Relaxed structures: K3NaTe2

In K3NaTe2, every Te atom was replaced by O, S or Se. Each began in the structure of K3NaTe2, and the atoms and the lattice relaxed within its symmetry.

K3NaTe2 (P-4m2), relaxed in HSE06 (VASP):
{"group": "P-4m2", "cell": {"a": 5.658, "c": 7.993}, "sites": [["K", "1a", 0, 0, 0], ["K", "1b", 0.5, 0.5, 0], ["K", "1c", 0.5, 0.5, 0.5], ["Na", "1d", 0, 0, 0.5], ["Te", "2g", 0, 0.5, 0.2627]]}

K3NaTe2 (P-4m2), relaxed in PBEsol (VASP):
{"group": "P-4m2", "cell": {"a": 5.598, "c": 7.906}, "sites": [["K", "1a", 0, 0, 0], ["K", "1b", 0.5, 0.5, 0], ["K", "1c", 0.5, 0.5, 0.5], ["Na", "1d", 0, 0, 0.5], ["Te", "2g", 0, 0.5, 0.2622]]}

K3NaTe2 (P-4m2), relaxed in r2SCAN (VASP):
{"group": "P-4m2", "cell": {"a": 5.648, "c": 7.985}, "sites": [["K", "1a", 0, 0, 0], ["K", "1b", 0.5, 0.5, 0], ["K", "1c", 0.5, 0.5, 0.5], ["Na", "1d", 0, 0, 0.5], ["Te", "2g", 0, 0.5, 0.2629]]}

K3NaTe2 (P-4m2), relaxed in optB88-vdW (SIESTA):
{"group": "P-4m2", "cell": {"a": 5.622, "c": 7.94}, "sites": [["K", "1a", 0, 0, 0], ["K", "1b", 0.5, 0.5, 0], ["K", "1c", 0.5, 0.5, 0.5], ["Na", "1d", 0, 0, 0.5], ["Te", "2g", 0, 0.5, 0.2616]]}

K3NaO2 (P-4m2), unstable to distortion according to a learned potential, relaxed in PBEsol (VASP):
{"group": "P-4m2", "cell": {"a": 4.372, "c": 6.176}, "sites": [["K", "1a", 0, 0, 0], ["K", "1b", 0.5, 0.5, 0], ["K", "1c", 0.5, 0.5, 0.5], ["Na", "1d", 0, 0, 0.5], ["O", "2g", 0, 0.5, 0.2609]]}

K3NaO2 (P-4m2), unstable to distortion according to a learned potential, relaxed in r2SCAN (VASP):
{"group": "P-4m2", "cell": {"a": 4.381, "c": 6.194}, "sites": [["K", "1a", 0, 0, 0], ["K", "1b", 0.5, 0.5, 0], ["K", "1c", 0.5, 0.5, 0.5], ["Na", "1d", 0, 0, 0.5], ["O", "2g", 0, 0.5, 0.2624]]}

K3NaS2 (P-4m2), relaxed in PBEsol (VASP):
{"group": "P-4m2", "cell": {"a": 5.069, "c": 7.159}, "sites": [["K", "1a", 0, 0, 0], ["K", "1b", 0.5, 0.5, 0], ["K", "1c", 0.5, 0.5, 0.5], ["Na", "1d", 0, 0, 0.5], ["S", "2g", 0, 0.5, 0.2621]]}

K3NaS2 (P-4m2), relaxed in r2SCAN (VASP):
{"group": "P-4m2", "cell": {"a": 5.106, "c": 7.216}, "sites": [["K", "1a", 0, 0, 0], ["K", "1b", 0.5, 0.5, 0], ["K", "1c", 0.5, 0.5, 0.5], ["Na", "1d", 0, 0, 0.5], ["S", "2g", 0, 0.5, 0.2632]]}

K3NaSe2 (P-4m2), relaxed in HSE06 (VASP):
{"group": "P-4m2", "cell": {"a": 5.312, "c": 7.507}, "sites": [["K", "1a", 0, 0, 0], ["K", "1b", 0.5, 0.5, 0], ["K", "1c", 0.5, 0.5, 0.5], ["Na", "1d", 0, 0, 0.5], ["Se", "2g", 0, 0.5, 0.2627]]}

K3NaSe2 (P-4m2), relaxed in PBEsol (VASP):
{"group": "P-4m2", "cell": {"a": 5.262, "c": 7.431}, "sites": [["K", "1a", 0, 0, 0], ["K", "1b", 0.5, 0.5, 0], ["K", "1c", 0.5, 0.5, 0.5], ["Na", "1d", 0, 0, 0.5], ["Se", "2g", 0, 0.5, 0.2621]]}

K3NaSe2 (P-4m2), relaxed in r2SCAN (VASP):
{"group": "P-4m2", "cell": {"a": 5.298, "c": 7.485}, "sites": [["K", "1a", 0, 0, 0], ["K", "1b", 0.5, 0.5, 0], ["K", "1c", 0.5, 0.5, 0.5], ["Na", "1d", 0, 0, 0.5], ["Se", "2g", 0, 0.5, 0.263]]}

K3NaSe2 (P-4m2), relaxed in optB88-vdW (SIESTA):
{"group": "P-4m2", "cell": {"a": 5.288, "c": 7.467}, "sites": [["K", "1a", 0, 0, 0], ["K", "1b", 0.5, 0.5, 0], ["K", "1c", 0.5, 0.5, 0.5], ["Na", "1d", 0, 0, 0.5], ["Se", "2g", 0, 0.5, 0.2619]]}

K3NaSe2 (P-4m2), held on the lattice of K3NaTe2, relaxed in HSE06 (VASP):
{"group": "P-4m2", "cell": {"a": 5.658, "c": 7.993}, "sites": [["K", "1a", 0, 0, 0], ["K", "1b", 0.5, 0.5, 0], ["K", "1c", 0.5, 0.5, 0.5], ["Na", "1d", 0, 0, 0.5], ["Se", "2g", 0, 0.5, 0.2605]]}

K3NaSe2 (P-4m2), held on the lattice of K3NaTe2, relaxed in PBEsol (VASP):
{"group": "P-4m2", "cell": {"a": 5.598, "c": 7.906}, "sites": [["K", "1a", 0, 0, 0], ["K", "1b", 0.5, 0.5, 0], ["K", "1c", 0.5, 0.5, 0.5], ["Na", "1d", 0, 0, 0.5], ["Se", "2g", 0, 0.5, 0.2599]]}

K3NaSe2 (P-4m2), held on the lattice of K3NaTe2, relaxed in r2SCAN (VASP):
{"group": "P-4m2", "cell": {"a": 5.648, "c": 7.985}, "sites": [["K", "1a", 0, 0, 0], ["K", "1b", 0.5, 0.5, 0], ["K", "1c", 0.5, 0.5, 0.5], ["Na", "1d", 0, 0, 0.5], ["Se", "2g", 0, 0.5, 0.2606]]}
